PbSnOBr2 (Immm)

This crystal was derived from PbSnOF2 (Pmmn; itself made from Pb2OF2 by substitution) by replacing F by Br.

We optimised the atoms and lattice with plane-wave PBEsol in VASP, keeping the symmetry. We then ran the hybrid HSE06@PBE (GPAW) on the result.

Computing times, on virtual CPUs of a shared server
Method | k-points | One run
PBEsol (VASP) | 3×3×4 | not given
r2SCAN (VASP) | 3×3×4 | not given
HSE06@PBE (GPAW) | 1×1×2 | 96 s on 8 CPUs
One run is the wall time to compute the 20-atom cell from scratch, at fixed geometry with those k-points, plus any analysis of its bands, orbitals and charges, which differs between methods.

An atom moved by 1.1 Å as the cell relaxed, so its bonds may not be those that it was built with. A machine-learned potential finds that this structure, once disturbed, distorts and gains at least 31 meV per atom. The HSE06@PBE k-mesh misses a band edge, which was reached by a step of 0.28 eV along the PBEsol bands. Spin-orbit coupling is left out of the properties listed below, though the crystal holds Pb. The formation energy's elemental references include the Br2 molecule.

The crystal is orthorhombic (Immm). Its 20-atom cell in fractional coordinates:
a, b, c = 9.405, 9.404, 5.69 Å; α, β, γ = 90°, 90°, 90°
O 0 0.5 0.5084
O 0 0.5 0.9916
O 0.5 0 0.4916
O 0.5 0 0.0084
Br 0.6748 0.321 0.25
Br 0.1748 0.179 0.75
Br 0.8252 0.821 0.75
Br 0.3252 0.679 0.25
Br 0.1748 0.821 0.75
Br 0.6748 0.679 0.25
Br 0.3252 0.321 0.25
Br 0.8252 0.179 0.75
Sn 0.183 0.5 0.75
Sn 0.817 0.5 0.75
Sn 0.317 0 0.25
Sn 0.683 0 0.25
Pb 0 0.2982 0.25
Pb 0 0.7018 0.25
Pb 0.5 0.2018 0.75
Pb 0.5 0.7982 0.75

Property | Method and value
Band gap (eV) | PBEsol gives 1.28, HSE06@PBE gives 2.23
Formation energy (eV/atom) | PBEsol gives −1.093
Volume per atom (Å³) | PBEsol gives 25.16
Harmonic-mean electron mass (m_e) | PBEsol gives 0.346

In PBEsol the valence edge is mainly Br p and Sn s; the conduction edge is mainly Sn p and Pb p. The machine-learned potential SevenNet-0 disagrees on the volume per atom, giving 27.50 Å³.

At 0 K, the machine-learned potential SevenNet-0 finds it unstable, with imaginary vibration at the zone centre (down to 54i cm⁻¹).